Relaxed structures: YbGePCl

In YbGePCl, every Cl atom was replaced by Br or I. Each began in the structure of YbGePCl, and the atoms and the lattice relaxed within its symmetry.

YbGePBr (R3m), held on the lattice of YbGePCl, relaxed in rev-vdW-DF2 (VASP):
{"group": "R3m", "cell": {"a": 3.811, "c": 22.764}, "sites": [["Br", "3a", 0, 0, 0.4859], ["Ge", "3a", 0, 0, 0.2756], ["P", "3a", 0, 0, 0.9971], ["Yb", "3a", 0, 0, 0.7414]]}
